Relaxed structures: PdAu4In

The outermost plane of Au on both faces of a (100) film of PdAu4In was replaced by Ni, Cu or Ag. The film has 12 atoms in its cell. They relaxed, at the in-plane lattice that an earlier step gave it.

A (100) film of PdAu4In, about 9 Å thick (on the ordered crystal's own axes), relaxed in PBEsol:
12
Lattice="4.1251 0 0 0 5.7073 0 0 0 20.2328" pbc="T T F"
Au 0 2.606 6.611
Au 0 5.372 6.627
In 2.063 1.127 7.742
Pd 2.063 3.995 7.967
Au 0 2.5 9.423
Au 0 5.314 9.513
Au 2.063 1.054 10.72
Au 2.063 3.868 10.81
Pd 0 2.373 12.266
In 0 5.242 12.491
Au 2.063 0.997 13.605
Au 2.063 3.762 13.622

A (100) film of PdAu4In, about 9 Å thick (on the ordered crystal's own axes), with Ni for the outermost Au, spin-polarized, relaxed in PBEsol:
12
Lattice="4.1251 0 0 0 5.7073 0 0 0 20.0113" pbc="T T F"
Ni 0 2.742 6.891
Ni 0 5.201 6.933
In 2.063 1.116 7.281
Pd 2.063 3.971 7.825
Au 0 2.471 9.336
Au 0 5.324 9.407
Au 2.063 1.045 10.604
Au 2.063 3.897 10.675
Pd 0 2.398 12.187
In 0 5.252 12.73
Ni 2.063 1.168 13.078
Ni 2.063 3.626 13.12

A (100) film of PdAu4In, about 9 Å thick (on the ordered crystal's own axes), with Cu for the outermost Au, relaxed in PBEsol:
12
Lattice="4.1251 0 0 0 5.7073 0 0 0 20.0113" pbc="T T F"
Cu 0 2.71 6.813
Cu 0 5.184 6.842
In 2.063 1.082 7.496
Pd 2.063 3.941 7.826
Au 0 2.472 9.328
Au 0 5.322 9.387
Au 2.063 1.047 10.624
Au 2.063 3.896 10.683
Pd 0 2.428 12.186
In 0 5.286 12.515
Cu 2.063 1.184 13.169
Cu 2.063 3.659 13.198

A (100) film of PdAu4In, about 9 Å thick (on the ordered crystal's own axes), with Ag for the outermost Au, relaxed in PBEsol:
12
Lattice="4.1251 0 0 0 5.7073 0 0 0 20.0113" pbc="T T F"
Ag 0 2.544 6.503
Ag 0 5.288 6.497
In 2.063 1.051 7.731
Pd 2.063 3.919 7.845
Au 0 2.486 9.309
Au 0 5.311 9.332
Au 2.063 1.058 10.679
Au 2.063 3.882 10.702
Pd 0 2.45 12.167
In 0 5.318 12.28
Ag 2.063 1.08 13.515
Ag 2.063 3.824 13.509
